Relaxed structures: YCoC2

In YCoC2, every Y atom was replaced by Sc or La. Each began in the structure of YCoC2, and the atoms and the lattice relaxed within its symmetry.

YCoC2 (Amm2), relaxed in r2SCAN (VASP):
{"group": "Amm2", "cell": {"a": 3.578, "b": 4.478, "c": 5.965}, "sites": [["C", "4e", 0.5, 0.1538, 0.3068], ["Co", "2b", 0.5, 0, 0.6158], ["Y", "2a", 0, 0, 0.9999]]}

YCoC2 (Amm2), relaxed in PBEsol (VASP):
{"group": "Amm2", "cell": {"a": 3.536, "b": 4.472, "c": 5.9}, "sites": [["C", "4e", 0.5, 0.1545, 0.3058], ["Co", "2b", 0.5, 0, 0.6167], ["Y", "2a", 0, 0, 0.0009]]}

YCoC2 (Amm2), relaxed in LDA (Quantum ESPRESSO):
{"group": "Amm2", "cell": {"a": 3.508, "b": 4.435, "c": 5.847}, "sites": [["C", "4e", 0.5, 0.1548, 0.3059], ["Co", "2b", 0.5, 0, 0.6164], ["Y", "2a", 0, 0, 0.0011]]}

YCoC2 (Amm2), relaxed in OFR2 (VASP):
{"group": "Amm2", "cell": {"a": 3.551, "b": 4.478, "c": 5.934}, "sites": [["C", "4e", 0.5, 0.1558, 0.3065], ["Co", "2b", 0.5, 0, 0.6155], ["Y", "2a", 0, 0, 0.0007]]}

YCoC2 (Amm2), relaxed in optB88-vdW (SIESTA):
{"group": "Amm2", "cell": {"a": 3.561, "b": 4.522, "c": 5.992}, "sites": [["C", "4e", 0.5, 0.1549, 0.3062], ["Co", "2b", 0.5, 0, 0.6162], ["Y", "2a", 0, 0, 0.0007]]}

ScCoC2 (Amm2), relaxed in r2SCAN (VASP):
{"group": "Amm2", "cell": {"a": 3.26, "b": 4.427, "c": 5.811}, "sites": [["C", "4e", 0.5, 0.1544, 0.3052], ["Co", "2b", 0.5, 0, 0.6195], ["Sc", "2a", 0, 0, 0.9993]]}

ScCoC2 (Amm2), relaxed in LDA (Quantum ESPRESSO):
{"group": "Amm2", "cell": {"a": 3.165, "b": 4.389, "c": 5.709}, "sites": [["C", "4e", 0.5, 0.1555, 0.3046], ["Co", "2b", 0.5, 0, 0.6193], ["Sc", "2a", 0, 0, 0.0007]]}

ScCoC2 (Amm2), relaxed in OFR2 (VASP):
{"group": "Amm2", "cell": {"a": 3.229, "b": 4.429, "c": 5.797}, "sites": [["C", "4e", 0.5, 0.1565, 0.3053], ["Co", "2b", 0.5, 0, 0.6185], ["Sc", "2a", 0, 0, 0.0001]]}

ScCoC2 (Amm2), relaxed in optB88-vdW (SIESTA):
{"group": "Amm2", "cell": {"a": 3.232, "b": 4.473, "c": 5.833}, "sites": [["C", "4e", 0.5, 0.1553, 0.3048], ["Co", "2b", 0.5, 0, 0.6197], ["Sc", "2a", 0, 0, 0]]}

LaCoC2 (Amm2), relaxed in LDA (Quantum ESPRESSO):
{"group": "Amm2", "cell": {"a": 3.88, "b": 4.482, "c": 5.959}, "sites": [["C", "4e", 0.5, 0.1527, 0.3066], ["Co", "2b", 0.5, 0, 0.6149], ["La", "2a", 0, 0, 0.0012]]}

LaCoC2 (Amm2), relaxed in OFR2 (VASP):
{"group": "Amm2", "cell": {"a": 3.895, "b": 4.53, "c": 6.065}, "sites": [["C", "4e", 0.5, 0.1535, 0.3074], ["Co", "2b", 0.5, 0, 0.6136], ["La", "2a", 0, 0, 0.0008]]}

LaCoC2 (Amm2), relaxed in optB88-vdW (SIESTA):
{"group": "Amm2", "cell": {"a": 3.917, "b": 4.574, "c": 6.135}, "sites": [["C", "4e", 0.5, 0.1529, 0.3074], ["Co", "2b", 0.5, 0, 0.6145], ["La", "2a", 0, 0, 0.9999]]}

ScCoC2 (Amm2), held on the lattice of YCoC2, relaxed in r2SCAN (VASP):
{"group": "Amm2", "cell": {"a": 3.579, "b": 4.478, "c": 5.965}, "sites": [["C", "4e", 0.5, 0.1534, 0.3061], ["Co", "2b", 0.5, 0, 0.6218], ["Sc", "2a", 0, 0, 0.9952]]}

ScCoC2 (Amm2), held on the lattice of YCoC2, relaxed in PBEsol (VASP):
{"group": "Amm2", "cell": {"a": 3.536, "b": 4.472, "c": 5.9}, "sites": [["C", "4e", 0.5, 0.1541, 0.3052], ["Co", "2b", 0.5, 0, 0.6222], ["Sc", "2a", 0, 0, 0.9967]]}

ScCoC2 (Amm2), held on the lattice of YCoC2, relaxed in LDA (Quantum ESPRESSO):
{"group": "Amm2", "cell": {"a": 3.507, "b": 4.435, "c": 5.847}, "sites": [["C", "4e", 0.5, 0.1545, 0.305], ["Co", "2b", 0.5, 0, 0.6219], ["Sc", "2a", 0, 0, 0.9972]]}

ScCoC2 (Amm2), held on the lattice of YCoC2, relaxed in OFR2 (VASP):
{"group": "Amm2", "cell": {"a": 3.551, "b": 4.479, "c": 5.934}, "sites": [["C", "4e", 0.5, 0.1555, 0.3061], ["Co", "2b", 0.5, 0, 0.6212], ["Sc", "2a", 0, 0, 0.9959]]}

ScCoC2 (Amm2), held on the lattice of YCoC2, relaxed in optB88-vdW (SIESTA):
{"group": "Amm2", "cell": {"a": 3.561, "b": 4.522, "c": 5.992}, "sites": [["C", "4e", 0.5, 0.1547, 0.3057], ["Co", "2b", 0.5, 0, 0.6219], ["Sc", "2a", 0, 0, 0.996]]}
